Relaxed structures: BaSrTi2O6

One point defect at a time was put into BaSrTi2O6: O vacancy (5-fold site); Ti vacancy. The perfect cell has 30 atoms. Its lattice was held, and the atoms relaxed.

A neutral O vacancy (5-fold site) in BaSrTi2O6 (I4mm), 30-atom cell, spin-polarized, relaxed in PBEsol (VASP):
29
Lattice="-3.9345 -3.9345 0 3.9345 -3.9345 0 0 -3.9345 11.9462" pbc="T T T"
O -0.014 -5.902 0.225
Ti -0.001 -7.882 0.308
O -1.967 -3.937 0.279
Ti -0.001 -3.921 0.308
O 1.968 -3.932 0.279
O -0.003 -1.967 0.309
O 0.001 -7.868 2.279
Ba -1.967 -5.902 2.279
Sr 1.968 -5.902 2.279
O 0.001 -3.935 2.279
Ti 0.002 -7.856 4.25
O 0.003 -5.902 4.251
O -1.966 -3.936 4.278
Ti 0.002 -3.948 4.25
O 1.968 -3.933 4.278
O 0.015 -1.967 4.332
Sr -1.972 -5.902 6.117
Ba 1.975 -5.902 6.212
O -0.018 -7.768 6.316
O -0.018 -4.035 6.316
O -0.005 -9.836 8.256
Ti -0.001 -7.973 8.252
O -1.966 -7.864 8.251
O 1.968 -7.874 8.251
Ti -0.001 -3.83 8.252
O 0.021 -7.765 10.187
O 0.021 -4.038 10.187
Ba -1.975 -5.902 10.291
Sr 1.973 -5.902 10.388
